Crystal record: Lu2Mn3NiSn4 (C222)

Lu2Mn3NiSn4 was derived from LuMn2Ge2 (I4/mmm) by replacing 25% of the Mn by Ni in an ordered pattern, then replacing Ge by Sn.

We optimised the atoms and lattice with plane-wave PBEsol in our DFT code, keeping the symmetry. For comparison we relaxed it with the hybrid HSE06 (our DFT code) and the machine-learned potential MACE-MPA-0.

Computing times, on virtual CPUs of a shared AMD EPYC server
Method | k-points | One run
PBEsol (our DFT code) | 6×5×6 | 2.8 min on 1 CPU
v2-sregTM (VASP) | 6×5×6 | not given
r2SCAN (our DFT code) | 6×5×6 | 2 min on 2 CPUs
HSE06 (our DFT code) | 6×5×6 | 2.1 min on 16 CPUs
MACE-MPA-0 | n/a | under 1 s on 1 CPU
PBEsol+DMFT (w2dynamics) | 6×6×6 | not given
One run is the wall time to compute the 10-atom cell from scratch, at fixed geometry with those k-points, plus any analysis of its bands, orbitals and charges, which differs between methods. DMFT's k-points and times are for primitive cells, which can have fewer atoms, and one run covers its bands and all the iterations of its loop.

A machine-learned potential finds that this structure, once disturbed, distorts and gains at least 8 meV per atom. PBEsol: This metal's phonons change too much with the k-mesh or smearing to give. The formation energy's elemental references include antiferromagnetic fcc Mn. HSE06 tends to make a metal's bands too wide and its moments too large, so a GGA is often nearer to measurement. The density of states is a broadened average over interpolated bands, and can be 20% or more from the value at the Fermi level itself. Bulk Lu2Mn3NiSn4 was computed with parallel spins. At its relaxed geometry under PBEsol, the lower of two antiparallel starts ends within 15 meV per magnetic atom, so the true order is left open.

data_Lu2Mn3NiSn4
_symmetry_space_group_name_H-M 'C222'
_symmetry_Int_Tables_number 21
_cell_length_a 5.736
_cell_length_b 11.738
_cell_length_c 5.734
_cell_angle_alpha 90
_cell_angle_beta 90
_cell_angle_gamma 90
loop_
_atom_site_label
_atom_site_fract_x
_atom_site_fract_y
_atom_site_fract_z
Ni1 0 0.5 0
Mn1 0 0 0.5
Mn2 0 0 0
Mn3 0 0.5 0.5
Sn1 0.2519 0.1318 0.2448
Lu1 0.25 0.25 0.7444

Formation energy (eV/atom): PBEsol gives −0.103, MACE-MPA-0 gives −0.156
Spin moment per atom (μB): PBEsol gives 0.77, HSE06 gives 1.26
Volume per atom (Å³): PBEsol gives 19.30, MACE-MPA-0 gives 20.11
Density of states at E_F (states/eV per atom): PBEsol gives 0.89, HSE06 gives 0.34

It has no band gap in PBEsol. It has none in HSE06 either. Dynamical mean-field theory (PBEsol+DMFT in w2dynamics; U = 6 eV and J = 0.76 eV on Mn d; U = 8.5 eV and J = 0.93 eV on Ni d; no 4f states) describes the paramagnet at 600 K. Such results depend on U and J. The paramagnet is a bad metal, in which d electrons of Mn scatter too strongly to form quasiparticles, so it has no mass enhancement. It has unscreened d moments of up to 3.1 μB.

At 0 K, PBEsol finds no imaginary vibration at the zone centre, though r2SCAN in our DFT code finds it unstable, with imaginary vibration at the zone centre (down to 43i cm⁻¹).